Relaxed structures: Hf4AuC2S

In Hf4AuC2S, every Au atom was replaced by Cu, As or Ag. Each began in the structure of Hf4AuC2S, and the atoms and the lattice relaxed within its symmetry.

Hf4AuC2S (P-6m2), relaxed in BEEF-vdW (VASP):
{"group": "P-6m2", "cell": {"a": 3.336, "c": 13.135}, "sites": [["Au", "1e", "2/3", "1/3", 0], ["C", "2h", "1/3", "2/3", 0.2679], ["Hf", "2g", 0, 0, 0.1729], ["Hf", "2i", "2/3", "1/3", 0.3613], ["S", "1b", 0, 0, 0.5]]}

Hf4AuC2S (P-6m2), relaxed in optB88-vdW (VASP):
{"group": "P-6m2", "cell": {"a": 3.337, "c": 13.038}, "sites": [["Au", "1e", "2/3", "1/3", 0], ["C", "2h", "1/3", "2/3", 0.2665], ["Hf", "2g", 0, 0, 0.1704], ["Hf", "2i", "2/3", "1/3", 0.3607], ["S", "1b", 0, 0, 0.5]]}

Hf4AuC2S (P-6m2), relaxed in HSE06 (our DFT code):
{"group": "P-6m2", "cell": {"a": 3.328, "c": 13.064}, "sites": [["Au", "1e", "2/3", "1/3", 0], ["C", "2h", "1/3", "2/3", 0.2679], ["Hf", "2g", 0, 0, 0.1718], ["Hf", "2i", "2/3", "1/3", 0.3613], ["S", "1b", 0, 0, 0.5]]}

Hf4AuC2S (P-6m2), relaxed in HSE03 (our DFT code):
{"group": "P-6m2", "cell": {"a": 3.329, "c": 13.068}, "sites": [["Au", "1e", "2/3", "1/3", 0], ["C", "2h", "1/3", "2/3", 0.2678], ["Hf", "2g", 0, 0, 0.1719], ["Hf", "2i", "2/3", "1/3", 0.3614], ["S", "1b", 0, 0, 0.5]]}

Hf4CuC2S (P-6m2), relaxed in BEEF-vdW (VASP):
{"group": "P-6m2", "cell": {"a": 3.321, "c": 12.864}, "sites": [["C", "2h", "1/3", "2/3", 0.2627], ["Cu", "1e", "2/3", "1/3", 0], ["Hf", "2g", 0, 0, 0.164], ["Hf", "2i", "2/3", "1/3", 0.3582], ["S", "1b", 0, 0, 0.5]]}

Hf4CuC2S (P-6m2), relaxed in optB88-vdW (VASP):
{"group": "P-6m2", "cell": {"a": 3.324, "c": 12.733}, "sites": [["C", "2h", "1/3", "2/3", 0.2607], ["Cu", "1e", "2/3", "1/3", 0], ["Hf", "2g", 0, 0, 0.1607], ["Hf", "2i", "2/3", "1/3", 0.3571], ["S", "1b", 0, 0, 0.5]]}

Hf4CuC2S (P-6m2), relaxed in r2SCAN (our DFT code):
{"group": "P-6m2", "cell": {"a": 3.319, "c": 12.699}, "sites": [["C", "2h", "1/3", "2/3", 0.2614], ["Cu", "1e", "2/3", "1/3", 0], ["Hf", "2g", 0, 0, 0.1607], ["Hf", "2i", "2/3", "1/3", 0.3571], ["S", "1b", 0, 0, 0.5]]}

Hf4CuC2S (P-6m2), relaxed in HSE06 (our DFT code):
{"group": "P-6m2", "cell": {"a": 3.311, "c": 12.905}, "sites": [["C", "2h", "1/3", "2/3", 0.2647], ["Cu", "1e", "2/3", "1/3", 0], ["Hf", "2g", 0, 0, 0.1666], ["Hf", "2i", "2/3", "1/3", 0.3593], ["S", "1b", 0, 0, 0.5]]}

Hf4CuC2S (P-6m2), relaxed in HSE03 (our DFT code):
{"group": "P-6m2", "cell": {"a": 3.313, "c": 12.902}, "sites": [["C", "2h", "1/3", "2/3", 0.2645], ["Cu", "1e", "2/3", "1/3", 0], ["Hf", "2g", 0, 0, 0.1665], ["Hf", "2i", "2/3", "1/3", 0.3593], ["S", "1b", 0, 0, 0.5]]}

Hf4AsC2S (P-6m2), relaxed in PBEsol (our DFT code):
{"group": "P-6m2", "cell": {"a": 3.363, "c": 12.212}, "sites": [["As", "1e", "2/3", "1/3", 0], ["C", "2h", "1/3", "2/3", 0.2555], ["Hf", "2g", 0, 0, 0.1555], ["Hf", "2i", "2/3", "1/3", 0.3541], ["S", "1b", 0, 0, 0.5]]}

Hf4AsC2S (P-6m2), relaxed in BEEF-vdW (VASP):
{"group": "P-6m2", "cell": {"a": 3.403, "c": 12.324}, "sites": [["As", "1e", "2/3", "1/3", 0], ["C", "2h", "1/3", "2/3", 0.2558], ["Hf", "2g", 0, 0, 0.1557], ["Hf", "2i", "2/3", "1/3", 0.3528], ["S", "1b", 0, 0, 0.5]]}

Hf4AsC2S (P-6m2), relaxed in optB88-vdW (VASP):
{"group": "P-6m2", "cell": {"a": 3.406, "c": 12.291}, "sites": [["As", "1e", "2/3", "1/3", 0], ["C", "2h", "1/3", "2/3", 0.2555], ["Hf", "2g", 0, 0, 0.1553], ["Hf", "2i", "2/3", "1/3", 0.3529], ["S", "1b", 0, 0, 0.5]]}

Hf4AsC2S (P-6m2), relaxed in HSE03 (our DFT code):
{"group": "P-6m2", "cell": {"a": 3.4, "c": 12.24}, "sites": [["As", "1e", "2/3", "1/3", 0], ["C", "2h", "1/3", "2/3", 0.2551], ["Hf", "2g", 0, 0, 0.1542], ["Hf", "2i", "2/3", "1/3", 0.3526], ["S", "1b", 0, 0, 0.5]]}

Hf4AgC2S (P-6m2), relaxed in BEEF-vdW (VASP):
{"group": "P-6m2", "cell": {"a": 3.321, "c": 13.423}, "sites": [["Ag", "1e", "2/3", "1/3", 0], ["C", "2h", "1/3", "2/3", 0.2722], ["Hf", "2g", 0, 0, 0.1799], ["Hf", "2i", "2/3", "1/3", 0.3639], ["S", "1b", 0, 0, 0.5]]}

Hf4AgC2S (P-6m2), relaxed in optB88-vdW (VASP):
{"group": "P-6m2", "cell": {"a": 3.323, "c": 13.269}, "sites": [["Ag", "1e", "2/3", "1/3", 0], ["C", "2h", "1/3", "2/3", 0.2698], ["Hf", "2g", 0, 0, 0.1761], ["Hf", "2i", "2/3", "1/3", 0.3627], ["S", "1b", 0, 0, 0.5]]}

Hf4AgC2S (P-6m2), relaxed in r2SCAN (our DFT code):
{"group": "P-6m2", "cell": {"a": 3.316, "c": 13.291}, "sites": [["Ag", "1e", "2/3", "1/3", 0], ["C", "2h", "1/3", "2/3", 0.2713], ["Hf", "2g", 0, 0, 0.1777], ["Hf", "2i", "2/3", "1/3", 0.3632], ["S", "1b", 0, 0, 0.5]]}

Hf4AgC2S (P-6m2), relaxed in HSE06 (our DFT code):
{"group": "P-6m2", "cell": {"a": 3.313, "c": 13.393}, "sites": [["Ag", "1e", "2/3", "1/3", 0], ["C", "2h", "1/3", "2/3", 0.2728], ["Hf", "2g", 0, 0, 0.1802], ["Hf", "2i", "2/3", "1/3", 0.3642], ["S", "1b", 0, 0, 0.5]]}

Hf4AgC2S (P-6m2), relaxed in HSE03 (our DFT code):
{"group": "P-6m2", "cell": {"a": 3.315, "c": 13.383}, "sites": [["Ag", "1e", "2/3", "1/3", 0], ["C", "2h", "1/3", "2/3", 0.2725], ["Hf", "2g", 0, 0, 0.1799], ["Hf", "2i", "2/3", "1/3", 0.3642], ["S", "1b", 0, 0, 0.5]]}

Hf4AsC2S (P-6m2), held on the lattice of Hf4AuC2S, relaxed in PBEsol (our DFT code):
{"group": "P-6m2", "cell": {"a": 3.299, "c": 12.947}, "sites": [["As", "1e", "2/3", "1/3", 0], ["C", "2h", "1/3", "2/3", 0.2574], ["Hf", "2g", 0, 0, 0.1604], ["Hf", "2i", "2/3", "1/3", 0.355], ["S", "1b", 0, 0, 0.5]]}

Hf4AsC2S (P-6m2), held on the lattice of Hf4AuC2S, relaxed in BEEF-vdW (VASP):
{"group": "P-6m2", "cell": {"a": 3.336, "c": 13.135}, "sites": [["As", "1e", "2/3", "1/3", 0], ["C", "2h", "1/3", "2/3", 0.2578], ["Hf", "2g", 0, 0, 0.1611], ["Hf", "2i", "2/3", "1/3", 0.3537], ["S", "1b", 0, 0, 0.5]]}

Hf4AsC2S (P-6m2), held on the lattice of Hf4AuC2S, relaxed in optB88-vdW (VASP):
{"group": "P-6m2", "cell": {"a": 3.337, "c": 13.038}, "sites": [["As", "1e", "2/3", "1/3", 0], ["C", "2h", "1/3", "2/3", 0.2572], ["Hf", "2g", 0, 0, 0.1602], ["Hf", "2i", "2/3", "1/3", 0.3538], ["S", "1b", 0, 0, 0.5]]}

Hf4AsC2S (P-6m2), held on the lattice of Hf4AuC2S, relaxed in r2SCAN (our DFT code):
{"group": "P-6m2", "cell": {"a": 3.332, "c": 13.009}, "sites": [["As", "1e", "2/3", "1/3", 0], ["C", "2h", "1/3", "2/3", 0.2564], ["Hf", "2g", 0, 0, 0.1587], ["Hf", "2i", "2/3", "1/3", 0.3528], ["S", "1b", 0, 0, 0.5]]}

Hf4AsC2S (P-6m2), held on the lattice of Hf4AuC2S, relaxed in HSE06 (our DFT code):
{"group": "P-6m2", "cell": {"a": 3.328, "c": 13.065}, "sites": [["As", "1e", "2/3", "1/3", 0], ["C", "2h", "1/3", "2/3", 0.2567], ["Hf", "2g", 0, 0, 0.1589], ["Hf", "2i", "2/3", "1/3", 0.353], ["S", "1b", 0, 0, 0.5]]}

Hf4AsC2S (P-6m2), held on the lattice of Hf4AuC2S, relaxed in HSE03 (our DFT code):
{"group": "P-6m2", "cell": {"a": 3.329, "c": 13.068}, "sites": [["As", "1e", "2/3", "1/3", 0], ["C", "2h", "1/3", "2/3", 0.2568], ["Hf", "2g", 0, 0, 0.1591], ["Hf", "2i", "2/3", "1/3", 0.3531], ["S", "1b", 0, 0, 0.5]]}
